Hf2ZrMoO8 (P-42m)

Hf2ZrMoO8 was modelled from Hf2ZrTiO8 (P222; itself made from HfO2 by substitution) by replacing Ti by Mo.

How was it computed?
VASP relaxed the cell in r2SCAN, with PBE PAW potentials (O, Zr_sv, Mo_sv, Hf_pv), a 520 eV cutoff, Gaussian smearing of 0.1 eV. That geometry also served for the hybrid PBE0 (VASP). A copy was also relaxed with PBEsol (VASP).

Computing times, on virtual CPUs of a shared Intel Xeon server
Method | k-points | One run
r2SCAN (VASP) | 7×7×7 | not given
r2SCAN (GPAW) | 7×7×7 | 6.7 min on 8 CPUs
PBEsol (VASP) | 7×7×7 | not given
LAK (VASP) | 7×7×7 | not given
PBE0 (VASP) | 4×4×4 | not given
One run is the wall time to compute the 12-atom cell from scratch, at fixed geometry with those k-points, plus any analysis of its bands, orbitals and charges, which differs between methods.

Bulk Hf2ZrMoO8 was computed with parallel spins. At its relaxed geometry under PBEsol, one antiparallel start ends within 15 meV per magnetic atom, so the true order is left open.

Where are the atoms?
The crystal is tetragonal (P-42m). Its primitive cell in extended XYZ format, in Å:
12
Lattice="5.0509 0 0 0 5.0509 0 0 0 5.0766" pbc="T T T"
O 1.38 1.38 1.127
O 1.125 1.125 3.627
O 1.38 3.67 3.949
O 1.125 3.926 1.45
O 3.67 1.38 3.949
O 3.926 1.125 1.45
O 3.67 3.67 1.127
O 3.926 3.926 3.627
Mo 2.525 2.525 0
Zr 0 0 0
Hf 0 2.525 2.538
Hf 2.525 0 2.538

Hf has 8 O at 2.10 to 2.28 Å; Zr has 8 O at 2.15 to 2.25 Å; Mo has 8 O at 1.97 to 2.45 Å.

What does the calculation predict?
Property | r2SCAN | PBE0 | PBEsol
Band gap (eV) | 1.87 | 3.92 | 0.87
Formation energy (eV/atom) | −3.370 | n/a | −3.128
Spin moment per atom (μB) | 0.17 | 0.17 | 0.17
Volume per atom (Å³) | 10.79 | n/a | 10.65

In r2SCAN the valence edge is mainly Mo d and O p; the conduction edge is mainly Mo d.

What is known of its stability?
At 0 K, the machine-learned potential MACE-MPA-0 finds it unstable against strain.